Crystal record: In6Al3GaP10 (C2)

In6Al3GaP10 was modelled from In3Ga2P5 (I-4m2; itself made from InP by substitution) by replacing 75% of the Ga by Al in an ordered pattern.

VASP relaxed the cell in HSE06, with PBE PAW potentials (Al, P, Ga_d, In_d), a 450 eV cutoff, Gaussian smearing of 0.02 eV, 25% exact exchange screened at 0.2 1/Å, and energies, forces and stresses corrected to twice the k-points along each axis by r2SCAN's change. That geometry also served for G0W0@PBE (VASP).

Computing times, on virtual CPUs of a shared AMD EPYC server
Method | k-points | One run
HSE06 (VASP) | 2×2×2 | 5.1 min on 12 CPUs
r2SCAN (VASP) | 4×4×4 | 2.4 min on 6 CPUs
mBJ (VASP) | 4×4×4 | 23 min on 2 CPUs
RS-DDH (VASP) | 2×2×2 | 4.1 min on 12 CPUs
G0W0@PBE (VASP) | 2×2×2 | 6.6 min on 16 CPUs
evGW0@r2SCAN (VASP) | 2×2×2 | 25 min on 16 CPUs
One run is the wall time to compute the 20-atom cell from scratch, at fixed geometry with those k-points, plus any analysis of its bands, orbitals and charges, which differs between methods. One run of RS-DDH (VASP) leaves out the run for its permittivity. Semilocal runs correct the energies, forces and stresses of HSE06 (VASP) for a coarse k-mesh, and a single run's time leaves them out.

The G0W0@PBE gap is rough, as its basis and k-mesh aren't fully converged. The formation energy's elemental references include orthorhombic P. The HSE06 k-mesh is coarse, which can put its gap about 0.1 eV off.

Property | Method and value
Band gap (eV) | HSE06 gives 2.05, G0W0@PBE gives 1.80
Formation energy (eV/atom) | HSE06 gives −0.446
Volume per atom (Å³) | HSE06 gives 23.44

In HSE06 the gap is direct in this ordered cell; the valence edge is mainly P p; the conduction edge is mainly P s and In s. The self-consistent evGW0@r2SCAN in the program VASP gives a band gap of 2.02 eV. LDA in the program GPAW disagrees on the band gap, giving 1.02 eV. Local-orbital PBEsol in the program CP2K disagrees on the band gap, giving 1.08 eV. LMBJ in the program VASP has no result, as it failed a test of convergence.

At 0 K, the machine-learned potential SevenNet-0 finds no imaginary vibration in a supercell of 80 atoms.

Monoclinic, C2 (No. 5), with a = 5.714 Å, b = 28.715 Å, c = 5.714 Å, β = 90.0°
P 4c (0.250, 0.3404, 0.250), 4c (0.250, 0.2502, 0.750), 4c (0.250, 0.1594, 0.250), 4c (1/4, 0.5530, 1/4), 4c (0.250, 0.9469, 0.250)
Al 2b (0, 0.2956, 1/2), 2a (0, 0.7956, 0), 2a (0, 0.2045, 0)
Ga 2b (0, 0.7046, 1/2)
In 2a (0, 0.0000, 0), 2b (0, 0.5000, 1/2), 2a (0, 0.3940, 0), 2b (0, 0.8939, 1/2), 2b (0, 0.1060, 1/2), 2a (0, 0.6060, 0)